Relaxed structures: TiV2Ir

One point defect at a time was put into TiV2Ir: Ti-on-V antisite (next to 4 Ir and 4 V); Ti-on-V antisite (next to 4 Ti and 4 V); Ir vacancy. The perfect cell has 32 atoms. Its lattice was held, and the atoms relaxed.

TiV2Ir (F-43m), relaxed in r2SCAN+D3(BJ):
{"group": "F-43m", "cell": {"a": 6.024}, "sites": [["Ir", "4c", 0.25, 0.25, 0.25], ["Ti", "4a", 0, 0, 0], ["V", "4b", 0, 0, 0.5], ["V", "4d", 0.25, 0.25, 0.75]]}

A neutral Ti-on-V antisite (next to 4 Ir and 4 V) in TiV2Ir (F-43m), 32-atom cell, relaxed in r2SCAN:
{"group": "F-43m", "cell": {"a": 12.116}, "sites": [["Ir", "16e", 0.1245, 0.1245, 0.8755], ["Ir", "16e", 0.1253, 0.1253, 0.3747], ["Ti", "4a", 0, 0, 0], ["Ti", "4b", 0, 0, 0.5], ["Ti", "4d", 0.25, 0.25, 0.75], ["Ti", "24g", 0.0004, 0.25, 0.25], ["V", "4c", 0.25, 0.25, 0.25], ["V", "16e", 0.123, 0.123, 0.623], ["V", "16e", 0.125, 0.125, 0.125], ["V", "24f", 0, 0, 0.2505]]}

A neutral Ti-on-V antisite (next to 4 Ir and 4 V) in TiV2Ir (F-43m), 32-atom cell, relaxed in PBEsol:
{"group": "F-43m", "cell": {"a": 12.036}, "sites": [["Ir", "16e", 0.1245, 0.1245, 0.8755], ["Ir", "16e", 0.1253, 0.1253, 0.3747], ["Ti", "4a", 0, 0, 0], ["Ti", "4b", 0, 0, 0.5], ["Ti", "4d", 0.25, 0.25, 0.75], ["Ti", "24g", 0.0004, 0.25, 0.25], ["V", "4c", 0.25, 0.25, 0.25], ["V", "16e", 0.1231, 0.1231, 0.6231], ["V", "16e", 0.125, 0.125, 0.125], ["V", "24f", 0, 0, 0.2505]]}

A neutral Ti-on-V antisite (next to 4 Ir and 4 V) in TiV2Ir (F-43m), 32-atom cell, relaxed in r2SCAN+D3(BJ):
{"group": "F-43m", "cell": {"a": 12.048}, "sites": [["Ir", "16e", 0.1245, 0.1245, 0.8755], ["Ir", "16e", 0.1253, 0.1253, 0.3747], ["Ti", "4a", 0, 0, 0], ["Ti", "4b", 0, 0, 0.5], ["Ti", "4d", 0.25, 0.25, 0.75], ["Ti", "24g", 0.0004, 0.25, 0.25], ["V", "4c", 0.25, 0.25, 0.25], ["V", "16e", 0.123, 0.123, 0.623], ["V", "16e", 0.125, 0.125, 0.125], ["V", "24f", 0, 0, 0.2505]]}

A neutral Ti-on-V antisite (next to 4 Ti and 4 V) in TiV2Ir (F-43m), 32-atom cell, relaxed in r2SCAN:
{"group": "F-43m", "cell": {"a": 12.116}, "sites": [["Ir", "4a", 0, 0, 0], ["Ir", "4b", 0, 0, 0.5], ["Ir", "24g", 0.001, 0.25, 0.75], ["Ti", "4d", 0.25, 0.25, 0.75], ["Ti", "16e", 0.1232, 0.1232, 0.6232], ["Ti", "16e", 0.1257, 0.1257, 0.1257], ["V", "4c", 0.25, 0.25, 0.25], ["V", "16e", 0.1228, 0.1228, 0.8772], ["V", "16e", 0.1257, 0.1257, 0.3743], ["V", "24f", 0, 0, 0.2498]]}

A neutral Ti-on-V antisite (next to 4 Ti and 4 V) in TiV2Ir (F-43m), 32-atom cell, relaxed in PBEsol:
{"group": "F-43m", "cell": {"a": 12.036}, "sites": [["Ir", "4a", 0, 0, 0], ["Ir", "4b", 0, 0, 0.5], ["Ir", "24g", 0.0006, 0.25, 0.75], ["Ti", "4d", 0.25, 0.25, 0.75], ["Ti", "16e", 0.1235, 0.1235, 0.6235], ["Ti", "16e", 0.1255, 0.1255, 0.1255], ["V", "4c", 0.25, 0.25, 0.25], ["V", "16e", 0.1232, 0.1232, 0.8768], ["V", "16e", 0.1255, 0.1255, 0.3745], ["V", "24f", 0, 0, 0.2499]]}

A neutral Ti-on-V antisite (next to 4 Ti and 4 V) in TiV2Ir (F-43m), 32-atom cell, relaxed in r2SCAN+D3(BJ):
{"group": "F-43m", "cell": {"a": 12.048}, "sites": [["Ir", "4a", 0, 0, 0], ["Ir", "4b", 0, 0, 0.5], ["Ir", "24g", 0.0009, 0.25, 0.75], ["Ti", "4d", 0.25, 0.25, 0.75], ["Ti", "16e", 0.1233, 0.1233, 0.6233], ["Ti", "16e", 0.1256, 0.1256, 0.1256], ["V", "4c", 0.25, 0.25, 0.25], ["V", "16e", 0.1229, 0.1229, 0.8771], ["V", "16e", 0.1256, 0.1256, 0.3744], ["V", "24f", 0, 0, 0.2499]]}

A neutral Ir vacancy in TiV2Ir (F-43m), 32-atom cell, spin-polarized, relaxed in r2SCAN (doubtful):
{"group": "F-43m", "cell": {"a": 12.116}, "sites": [["Ir", "4b", 0, 0, 0.5], ["Ir", "24g", 0.0034, 0.25, 0.25], ["Ti", "16e", 0.1077, 0.1077, 0.1077], ["Ti", "16e", 0.125, 0.125, 0.625], ["V", "4c", 0.25, 0.25, 0.25], ["V", "4d", 0.25, 0.25, 0.75], ["V", "16e", 0.1264, 0.1264, 0.8736], ["V", "16e", 0.1279, 0.1279, 0.3721], ["V", "24f", 0, 0, 0.2543]]}

A neutral Ir vacancy in TiV2Ir (F-43m), 32-atom cell, spin-polarized, relaxed in PBEsol:
{"group": "F-43m", "cell": {"a": 12.036}, "sites": [["Ir", "4b", 0, 0, 0.5], ["Ir", "24g", 0.0025, 0.25, 0.25], ["Ti", "16e", 0.1127, 0.1127, 0.1127], ["Ti", "16e", 0.1246, 0.1246, 0.6246], ["V", "4c", 0.25, 0.25, 0.25], ["V", "4d", 0.25, 0.25, 0.75], ["V", "16e", 0.1265, 0.1265, 0.8735], ["V", "16e", 0.1271, 0.1271, 0.3729], ["V", "24f", 0, 0, 0.2534]]}

A neutral Ir vacancy in TiV2Ir (F-43m), 32-atom cell, spin-polarized, relaxed in r2SCAN+D3(BJ) (doubtful):
{"group": "F-43m", "cell": {"a": 12.048}, "sites": [["Ir", "4b", 0, 0, 0.5], ["Ir", "24g", 0.0035, 0.25, 0.25], ["Ti", "16e", 0.1074, 0.1074, 0.1074], ["Ti", "16e", 0.125, 0.125, 0.625], ["V", "4c", 0.25, 0.25, 0.25], ["V", "4d", 0.25, 0.25, 0.75], ["V", "16e", 0.1264, 0.1264, 0.8736], ["V", "16e", 0.1278, 0.1278, 0.3722], ["V", "24f", 0, 0, 0.2542]]}
